Computed properties of C6Ge3Si5 (R3m)

This crystal was modelled from Sn6Ge3Si5 (R3m; itself made from Si by substitution) by replacing Sn by C.

How was it computed?
Structure relaxed by r2SCAN in the program VASP. Relaxed separately: PBEsol (VASP) and the machine-learned potential PET-OMAD-S.

Computing times, on virtual CPUs of a shared Intel Xeon server
Method | k-points | One run
r2SCAN (VASP) | 11×11×11 | 3 min on 16 CPUs
PBEsol (VASP) | 11×11×11 | 4 min on 8 CPUs
PET-OMAD-S | n/a | under 1 s on 1 CPU
One run is the wall time to compute the 14-atom cell from scratch, at fixed geometry with those k-points, plus any analysis of its bands, orbitals and charges, which differs between methods.

An atom moved by 2.2 Å as the cell relaxed, so its bonds may not be those that it was built with. The cell's proportions changed by 37% as it relaxed. A machine-learned potential finds that this structure, once disturbed, distorts and gains at least 62 meV per atom. The formation energy's elemental references include diamond-cubic C. The density of states is a broadened average over interpolated bands, and can be 20% or more from the value at the Fermi level itself.

What does the calculation predict?
Property | r2SCAN | PBEsol | PET-OMAD-S
Formation energy (eV/atom) | 0.447 | 0.401 | 0.389
Volume per atom (Å³) | 12.99 | 12.55 | 12.53
Density of states within 0.4 eV of E_F (states/eV per atom) | 0.23 | 0.24 | n/a

It has no band gap in r2SCAN, and the states at the Fermi level are mainly Ge p, Si p and C p.

What is known of its stability?
At 0 K, PET-OMAD-S finds it unstable, with imaginary vibration at the zone centre (down to 51i cm⁻¹). In r2SCAN it is unstable against its elements.

Where are the atoms?
The crystal is trigonal, R3m (No. 160, hexagonal axes), with a = 2.971 Å, c = 71.356 Å. Its sites are Si 3a (0, 0, 0.3488), 3a (0, 0, 0.0950), 3a (0, 0, 0.7972), 3a (0, 0, 0.8677), 3a (0, 0, 0.6105); Ge 3a (0, 0, 0.0601), 3a (0, 0, 0.9023), 3a (0, 0, 0.6452); C 3a (0, 0, 0.7711), 3a (0, 0, 0.4736), 3a (0, 0, 0.1696), 3a (0, 0, 0.4950), 3a (0, 0, 0.1909), 3a (0, 0, 0.3231).